Relaxed structures: Li2ZrMoO6

One point defect at a time was put into Li2ZrMoO6: Mo-on-Zr antisite; Zr-on-Mo antisite. The perfect cell has 40 atoms. Its lattice was held, and the atoms relaxed.

A neutral Mo-on-Zr antisite in Li2ZrMoO6 (R3), 40-atom cell, spin-polarized, relaxed in PBE (Quantum ESPRESSO):
{"group": "R3", "cell": {"a": 10.446, "c": 14.028}, "sites": [["Li", "3a", 0, 0, 0.2125], ["Li", "3a", 0, 0, 0.7272], ["Li", "9b", 0.0011, 0.5012, 0.2076], ["Li", "9b", 0.1641, 0.8281, 0.0543], ["Mo", "3a", 0, 0, 0.4964], ["Mo", "3a", 0, 0, 0.9996], ["Mo", "9b", 0.1688, 0.829, 0.3331], ["O", "9b", 0.0026, 0.3126, 0.2715], ["O", "9b", 0.0026, 0.81, 0.2694], ["O", "9b", 0.0176, 0.8567, 0.9358], ["O", "9b", 0.0224, 0.1655, 0.4321], ["O", "9b", 0.029, 0.6794, 0.4281], ["O", "9b", 0.1511, 0.0074, 0.0973], ["O", "9b", 0.1531, 0.4704, 0.4312], ["O", "9b", 0.1677, 0.139, 0.5946], ["Zr", "9b", 0.1682, 0.3387, 0.8312]]}

A neutral Zr-on-Mo antisite in Li2ZrMoO6 (R3), 40-atom cell, relaxed in PBE (Quantum ESPRESSO):
{"group": "R3", "cell": {"a": 10.446, "c": 14.028}, "sites": [["Li", "3a", 0, 0, 0.211], ["Li", "3a", 0, 0, 0.7187], ["Li", "9b", 0.0007, 0.5007, 0.7209], ["Li", "9b", 0.1655, 0.8315, 0.5429], ["Mo", "9b", 0.0006, 0.4985, 0.9975], ["O", "9b", 0.0026, 0.3168, 0.2702], ["O", "9b", 0.0101, 0.8217, 0.2677], ["O", "9b", 0.0198, 0.8377, 0.9346], ["O", "9b", 0.0244, 0.6827, 0.4263], ["O", "9b", 0.0254, 0.1818, 0.4297], ["O", "9b", 0.1555, 0.007, 0.1051], ["O", "9b", 0.1579, 0.4766, 0.4289], ["O", "9b", 0.1713, 0.1457, 0.6009], ["Zr", "3a", 0, 0, 0.0036], ["Zr", "3a", 0, 0, 0.4943], ["Zr", "9b", 0.0078, 0.5076, 0.4975]]}
